Tetragonal Tl2InGaSe4 from first principles

The starting structure is that of TlInTe2 (I4/mcm), with Te replaced by Se and half of the In replaced by Ga in one ordered arrangement.

PBEsol: plane-wave DFT (GPAW), gave the structure
mBJ: DFT with a model potential (VASP), at the PBEsol geometry
MACE-MPA-0: machine-learned potential, relaxed for itself

Computing times, on virtual CPUs of a shared server
Method | k-points | One run
PBEsol (GPAW) | 5×5×5 | 90 s on 2 CPUs
mBJ (VASP) | 5×5×5 | not given
MACE-MPA-0 | n/a | under 1 s on 1 CPU
One run is the wall time to compute the 8-atom cell from scratch, at fixed geometry with those k-points, plus any analysis of its bands, orbitals and charges, which differs between methods.

Spin-orbit coupling is left out of the properties listed below, though the crystal holds Tl.

data_Tl2InGaSe4
_symmetry_space_group_name_H-M 'I-42m'
_symmetry_Int_Tables_number 121
_cell_length_a 7.956
_cell_length_b 7.956
_cell_length_c 6.607
_cell_angle_alpha 90
_cell_angle_beta 90
_cell_angle_gamma 90
loop_
_atom_site_label
_atom_site_fract_x
_atom_site_fract_y
_atom_site_fract_z
Ga1 0 0 0.5
Se1 0.3296 0.3296 0.2322
In1 0 0 0
Tl1 0 0.5 0

In has 4 Se at 2.61 Å; Ga has 4 Se at 2.46 Å.

Property | Method and value
Band gap (eV) | PBEsol gives 0.29, mBJ gives 1.06
Formation energy (eV/atom) | PBEsol gives −0.509, MACE-MPA-0 gives −0.564
Volume per atom (Å³) | PBEsol gives 26.14, MACE-MPA-0 gives 29.16
Bulk modulus (GPa) | PBEsol gives 32
Harmonic-mean electron mass (m_e) | mBJ gives 0.462
Harmonic-mean hole mass (m_e) | mBJ gives 0.50

The PBEsol gap is so narrow that the bands may be crossed or inverted.

At 0 K, PBEsol finds no imaginary vibration at the zone centre, though MACE-MPA-0 finds it unstable, with imaginary vibration at the zone centre (down to 28i cm⁻¹).